Relaxed structures: Ba3V2O8

In Ba3V2O8, one V atom in 4 was replaced by Mg, Cd or Pt. All runs used one cell of 26 atoms, in which the atoms and the lattice relaxed.

Mg substituting for V in Ba3V2O8 (R-3m), 1 in 4, spin-polarized, relaxed in HSE06:
26
Lattice="-3.0258 5.0606 0.0226 2.8785 4.9753 0.019 0.0588 -3.4066 -14.3279" pbc="T T T"
O -0.419 3.312 -14.254
Mg 0.117 -0.177 -12.658
O -0.301 -2.004 -12.197
O 1.844 0.618 -12.216
O -1.226 0.914 -11.73
Ba 0.081 3.338 -11.535
Ba -0.107 6.695 -9.862
O 0.015 1.566 -9.346
O -1.635 4.212 -9.329
O 1.496 4.131 -9.175
V 0.031 -0.023 -8.729
Ba -0.156 3.286 -7.17
O 0.14 6.683 -7.212
O 0.166 0.049 -7.048
V -0.057 6.665 -5.551
O 1.536 2.414 -5.104
O -0.063 5.048 -4.998
O -1.576 2.491 -4.912
Ba 0.004 -0.026 -4.475
Ba -0.07 3.348 -2.835
O -1.494 5.858 -2.298
O -0.234 8.3 -2.19
O 1.285 5.944 -1.997
V -0.195 6.705 -1.596
O -0.497 3.507 -0.203
Ba -2.884 5.053 -0.054

Mg substituting for V in Ba3V2O8 (R-3m), 1 in 4, spin-polarized, relaxed in PBEsol:
26
Lattice="-2.8565 4.9311 -0.0032 2.866 4.9366 0.0037 -0.0203 -3.29 -14.3366" pbc="T T T"
O -0.212 3.257 -14.245
Mg 0.018 0.006 -12.859
O 1.588 0.967 -12.226
O 0.006 -1.746 -11.988
O -1.503 0.884 -12.003
Ba 0.036 3.299 -11.551
Ba -0.013 6.56 -9.856
O -1.484 4.121 -9.378
O -0.016 1.599 -9.34
O 1.446 4.119 -9.217
V 0.004 -0.001 -8.733
Ba -0.115 3.252 -7.163
O 0.181 6.633 -7.25
O 0.162 0.048 -7.036
V 0.021 6.586 -5.566
O 1.455 2.461 -5.048
O -0.004 4.964 -5.015
O -1.472 2.444 -4.91
Ba -0.003 0.006 -4.446
Ba 0.01 3.3 -2.804
O -1.355 5.811 -2.279
O 1.386 5.736 -2.161
O -0.014 8.205 -2.211
V 0.013 6.601 -1.62
O -0.522 3.008 -0.346
Ba -2.667 5.015 -0.073

Mg substituting for V in Ba3V2O8 (R-3m), 1 in 4, spin-polarized, relaxed in r2SCAN:
26
Lattice="-2.98 5.0279 0.024 2.8641 4.9607 0.0112 0.0704 -3.3806 -14.4319" pbc="T T T"
O -0.287 3.285 -14.355
Mg 0.117 -0.097 -12.79
O 1.801 0.727 -12.299
O -0.189 -1.929 -12.244
O -1.273 0.901 -11.844
Ba 0.068 3.331 -11.621
Ba -0.081 6.652 -9.92
O -0.006 1.583 -9.4
O -1.59 4.192 -9.412
O 1.466 4.118 -9.264
V 0.022 -0.021 -8.793
O 0.131 6.64 -7.27
Ba -0.142 3.292 -7.217
O 0.162 0.021 -7.096
V -0.046 6.634 -5.59
O 1.502 2.424 -5.12
O -0.057 5.014 -5.022
O -1.539 2.473 -4.949
Ba 0.004 -0.022 -4.497
Ba -0.032 3.316 -2.858
O -1.451 5.835 -2.304
O -0.14 8.262 -2.215
O 1.342 5.866 -2.068
V -0.118 6.659 -1.617
O -0.46 3.441 -0.241
Ba -2.815 5.012 -0.047

Pt substituting for V in Ba3V2O8 (R-3m), 1 in 4, spin-polarized, relaxed in HSE06:
26
Lattice="-2.9832 5.0163 0.1023 2.8883 4.9616 0.0869 0.0714 -3.6007 -14.2667" pbc="T T T"
Ba 0.036 -3.375 -14.164
O 0.047 2.103 -13.976
Pt -0.011 0.11 -12.947
O -0.168 -1.608 -12.125
O -1.521 0.76 -11.966
O 1.403 0.79 -11.937
Ba -0.019 3.294 -11.432
Ba -0.075 6.667 -9.726
O -0.049 1.574 -9.283
O 1.472 4.112 -9.099
O -1.616 4.178 -9.099
V -0.028 -0.017 -8.672
Ba -0.072 3.176 -7.07
O -0.043 6.668 -7.085
O -0.026 0.105 -6.981
V -0.083 6.557 -5.414
O -1.579 2.356 -4.87
O 1.522 2.363 -4.912
O -0.121 4.928 -4.924
Ba 0.006 -0.139 -4.439
Ba -0.056 3.131 -2.716
O 1.317 5.556 -2.123
O -1.429 5.743 -2.129
O 0.202 7.943 -1.559
V -0.017 6.291 -1.378
O 0.498 2.857 -0.247

Pt substituting for V in Ba3V2O8 (R-3m), 1 in 4, spin-polarized, relaxed in PBEsol:
26
Lattice="-2.9185 4.9539 0.1047 2.8559 4.9178 0.0931 0.0499 -3.5755 -14.2153" pbc="T T T"
Ba 0.028 -3.368 -14.112
O 0.044 2.089 -13.916
Pt 0.003 0.102 -12.9
O -0.151 -1.615 -12.069
O -1.495 0.777 -11.88
O 1.357 0.868 -11.825
Ba -0.035 3.256 -11.374
Ba -0.055 6.571 -9.681
O -0.056 1.563 -9.237
O 1.425 4.047 -9.071
O -1.553 4.093 -9.103
V -0.03 -0.043 -8.64
O -0.008 6.569 -7.074
Ba -0.083 3.13 -7.038
O 0.003 0.052 -6.934
V -0.064 6.463 -5.387
O 1.461 2.32 -4.887
O -0.082 4.827 -4.877
O -1.533 2.324 -4.84
Ba -0.007 -0.16 -4.405
Ba -0.046 3.095 -2.714
O 1.342 5.523 -2.124
O -1.418 5.663 -2.137
O 0.177 7.918 -1.6
V -0.01 6.249 -1.381
O 0.491 2.822 -0.266

Pt substituting for V in Ba3V2O8 (R-3m), 1 in 4, spin-polarized, relaxed in r2SCAN:
26
Lattice="-2.9561 5.0028 0.1094 2.8798 4.9589 0.0879 0.0793 -3.6051 -14.3264" pbc="T T T"
Ba 0.049 -3.403 -14.239
O 0.07 2.129 -14.041
Pt 0.016 0.095 -12.993
O -0.139 -1.627 -12.17
O -1.496 0.764 -11.991
O 1.396 0.841 -11.95
Ba -0.032 3.284 -11.473
Ba -0.056 6.631 -9.752
O -0.041 1.567 -9.302
O -1.577 4.144 -9.159
O 1.46 4.094 -9.155
V -0.021 -0.041 -8.709
Ba -0.057 3.178 -7.091
O -0.028 6.618 -7.113
O -0.01 0.039 -7.002
V -0.061 6.527 -5.425
O -1.547 2.348 -4.886
O 1.503 2.337 -4.925
O -0.075 4.893 -4.911
Ba 0.005 -0.153 -4.437
Ba -0.036 3.13 -2.724
O 1.337 5.583 -2.135
O -1.426 5.732 -2.142
O 0.18 7.983 -1.613
V -0.014 6.314 -1.391
O 0.529 2.856 -0.247
